Relaxed structures: BaRh2P2

In BaRh2P2, one Rh atom in 10 was replaced by Fe, Ni or Ir. All runs used one cell of 25 atoms, in which the atoms and the lattice relaxed.

BaRh2P2 (I4/mmm), relaxed in r2SCAN (our DFT code):
{"group": "I4/mmm", "cell": {"a": 3.94, "c": 12.776}, "sites": [["Ba", "2a", 0, 0, 0], ["P", "4e", 0, 0, 0.3495], ["Rh", "4d", 0, 0.5, 0.25]]}

BaRh2P2 (I4/mmm), relaxed in N12 (VASP):
{"group": "I4/mmm", "cell": {"a": 3.92, "c": 12.432}, "sites": [["Ba", "2a", 0, 0, 0], ["P", "4e", 0, 0, 0.3526], ["Rh", "4d", 0, 0.5, 0.25]]}

BaRh2P2 (I4/mmm), relaxed in HSE06 (our DFT code):
{"group": "I4/mmm", "cell": {"a": 3.904, "c": 12.752}, "sites": [["Ba", "2a", 0, 0, 0], ["P", "4e", 0, 0, 0.35], ["Rh", "4d", 0, 0.5, 0.25]]}

Fe substituting for Rh in BaRh2P2 (I4/mmm), 1 in 10, relaxed in r2SCAN (our DFT code):
{"group": "I-4", "cell": {"a": 8.772, "c": 12.758}, "sites": [["Ba", "2c", 0, 0.5, 0.25], ["Ba", "8g", 0.1014, 0.7995, 0.7506], ["Fe", "2b", 0, 0, 0.5], ["P", "4f", 0, 0.5, 0.5988], ["P", "8g", 0.0941, 0.8127, 0.4028], ["P", "8g", 0.0996, 0.7992, 0.0993], ["Rh", "2a", 0, 0, 0], ["Rh", "8g", 0.0993, 0.299, 0.4998], ["Rh", "8g", 0.1013, 0.3003, 0.0004]]}

Fe substituting for Rh in BaRh2P2 (I4/mmm), 1 in 10, relaxed in PBEsol (our DFT code):
{"group": "I-4", "cell": {"a": 8.704, "c": 12.524}, "sites": [["Ba", "2c", 0, 0.5, 0.25], ["Ba", "8g", 0.1014, 0.7993, 0.7505], ["Fe", "2b", 0, 0, 0.5], ["P", "4f", 0, 0.5, 0.6011], ["P", "8g", 0.0943, 0.8125, 0.4005], ["P", "8g", 0.0998, 0.7995, 0.102], ["Rh", "2a", 0, 0, 0], ["Rh", "8g", 0.0995, 0.2992, 0.4997], ["Rh", "8g", 0.1014, 0.3004, 0.0008]]}

Fe substituting for Rh in BaRh2P2 (I4/mmm), 1 in 10, relaxed in N12 (VASP):
{"group": "I-4", "cell": {"a": 8.73, "c": 12.405}, "sites": [["Ba", "2c", 0, 0.5, 0.25], ["Ba", "8g", 0.1013, 0.7995, 0.7503], ["Fe", "2b", 0, 0, 0.5], ["P", "4f", 0, 0.5, 0.6016], ["P", "8g", 0.0943, 0.8123, 0.3999], ["P", "8g", 0.1001, 0.7997, 0.1026], ["Rh", "2a", 0, 0, 0], ["Rh", "8g", 0.0995, 0.299, 0.4997], ["Rh", "8g", 0.1014, 0.3005, 0.0012]]}

Fe substituting for Rh in BaRh2P2 (I4/mmm), 1 in 10, relaxed in HSE06 (our DFT code):
{"group": "I-4", "cell": {"a": 8.712, "c": 12.692}, "sites": [["Ba", "2c", 0, 0.5, 0.25], ["Ba", "8g", 0.1011, 0.7999, 0.7499], ["Fe", "2b", 0, 0, 0.5], ["P", "4f", 0, 0.5, 0.5988], ["P", "8g", 0.0937, 0.8133, 0.4027], ["P", "8g", 0.0998, 0.7993, 0.0994], ["Rh", "2a", 0, 0, 0], ["Rh", "8g", 0.0993, 0.2992, 0.4999], ["Rh", "8g", 0.1013, 0.3003, 0.0006]]}

Ni substituting for Rh in BaRh2P2 (I4/mmm), 1 in 10, relaxed in r2SCAN (our DFT code):
{"group": "I-4", "cell": {"a": 8.86, "c": 12.597}, "sites": [["Ba", "2c", 0, 0.5, 0.25], ["Ba", "8g", 0.1005, 0.8007, 0.7487], ["Ni", "2b", 0, 0, 0.5], ["P", "4f", 0, 0.5, 0.5994], ["P", "8g", 0.0973, 0.8096, 0.405], ["P", "8g", 0.0974, 0.7979, 0.0991], ["Rh", "2a", 0, 0, 0], ["Rh", "8g", 0.0987, 0.3051, 0.4996], ["Rh", "8g", 0.1052, 0.2982, 0.9999]]}

Ni substituting for Rh in BaRh2P2 (I4/mmm), 1 in 10, relaxed in PBEsol (our DFT code):
{"group": "I-4", "cell": {"a": 8.768, "c": 12.405}, "sites": [["Ba", "2c", 0, 0.5, 0.25], ["Ba", "8g", 0.1003, 0.8003, 0.7489], ["Ni", "2b", 0, 0, 0.5], ["P", "4f", 0, 0.5, 0.602], ["P", "8g", 0.0972, 0.8086, 0.4016], ["P", "8g", 0.0982, 0.7986, 0.1019], ["Rh", "2a", 0, 0, 0], ["Rh", "8g", 0.0991, 0.3035, 0.4997], ["Rh", "8g", 0.1042, 0.299, 0.0008]]}

Ni substituting for Rh in BaRh2P2 (I4/mmm), 1 in 10, relaxed in N12 (VASP):
{"group": "I-4", "cell": {"a": 8.8, "c": 12.275}, "sites": [["Ba", "2c", 0, 0.5, 0.25], ["Ba", "8g", 0.1006, 0.1996, 0.7513], ["Ni", "2a", 0, 0, 0], ["P", "4f", 0, 0.5, 0.6026], ["P", "8g", 0.0973, 0.191, 0.0984], ["P", "8g", 0.0981, 0.2016, 0.3975], ["Rh", "2b", 0, 0, 0.5], ["Rh", "8g", 0.0988, 0.6962, 0.0004], ["Rh", "8g", 0.1044, 0.7013, 0.4995]]}

Ni substituting for Rh in BaRh2P2 (I4/mmm), 1 in 10, relaxed in HSE06 (our DFT code):
{"group": "I-4", "cell": {"a": 8.786, "c": 12.585}, "sites": [["Ba", "2c", 0, 0.5, 0.25], ["Ba", "8g", 0.1007, 0.8007, 0.7486], ["Ni", "2b", 0, 0, 0.5], ["P", "4f", 0, 0.5, 0.6003], ["P", "8g", 0.0975, 0.8084, 0.4048], ["P", "8g", 0.0981, 0.7985, 0.0995], ["Rh", "2a", 0, 0, 0], ["Rh", "8g", 0.0992, 0.3052, 0.4998], ["Rh", "8g", 0.1048, 0.2987, 0.0006]]}

Ir substituting for Rh in BaRh2P2 (I4/mmm), 1 in 10, relaxed in r2SCAN (our DFT code):
{"group": "I-4", "cell": {"a": 8.81, "c": 12.783}, "sites": [["Ba", "2c", 0, 0.5, 0.25], ["Ba", "8g", 0.1001, 0.7999, 0.7501], ["Ir", "2b", 0, 0, 0.5], ["P", "4f", 0, 0.5, 0.5997], ["P", "8g", 0.0996, 0.8003, 0.0999], ["P", "8g", 0.0997, 0.801, 0.4005], ["Rh", "2a", 0, 0, 0], ["Rh", "8g", 0.0997, 0.2999, 0.9997], ["Rh", "8g", 0.1003, 0.3006, 0.4998]]}

Ir substituting for Rh in BaRh2P2 (I4/mmm), 1 in 10, relaxed in PBEsol (our DFT code):
{"group": "I-4", "cell": {"a": 8.736, "c": 12.562}, "sites": [["Ba", "2c", 0, 0.5, 0.25], ["Ba", "8g", 0.1001, 0.7998, 0.7501], ["Ir", "2b", 0, 0, 0.5], ["P", "4f", 0, 0.5, 0.6022], ["P", "8g", 0.0995, 0.8002, 0.1025], ["P", "8g", 0.0999, 0.8006, 0.3979], ["Rh", "2a", 0, 0, 0], ["Rh", "8g", 0.0999, 0.2998, 0.9996], ["Rh", "8g", 0.1003, 0.3008, 0.4998]]}

Ir substituting for Rh in BaRh2P2 (I4/mmm), 1 in 10, relaxed in N12 (VASP):
{"group": "I-4", "cell": {"a": 8.767, "c": 12.443}, "sites": [["Ba", "2c", 0, 0.5, 0.25], ["Ba", "8g", 0.1002, 0.7996, 0.7503], ["Ir", "2b", 0, 0, 0.5], ["P", "4f", 0, 0.5, 0.6028], ["P", "8g", 0.0995, 0.8003, 0.103], ["P", "8g", 0.0997, 0.801, 0.3975], ["Rh", "2a", 0, 0, 0], ["Rh", "8g", 0.0999, 0.2999, 0.9997], ["Rh", "8g", 0.1004, 0.3008, 0.4998]]}

Ir substituting for Rh in BaRh2P2 (I4/mmm), 1 in 10, relaxed in HSE06 (our DFT code):
{"group": "I-4", "cell": {"a": 8.738, "c": 12.747}, "sites": [["Ba", "2a", 0, 0, 0], ["Ba", "8g", 0.1002, 0.3, 0.5], ["Ir", "2c", 0, 0.5, 0.25], ["P", "4e", 0, 0, 0.3501], ["P", "8g", 0.0994, 0.3002, 0.8503], ["P", "8g", 0.0996, 0.301, 0.1501], ["Rh", "2d", 0, 0.5, 0.75], ["Rh", "8g", 0.0999, 0.7997, 0.7496], ["Rh", "8g", 0.1003, 0.8009, 0.2499]]}
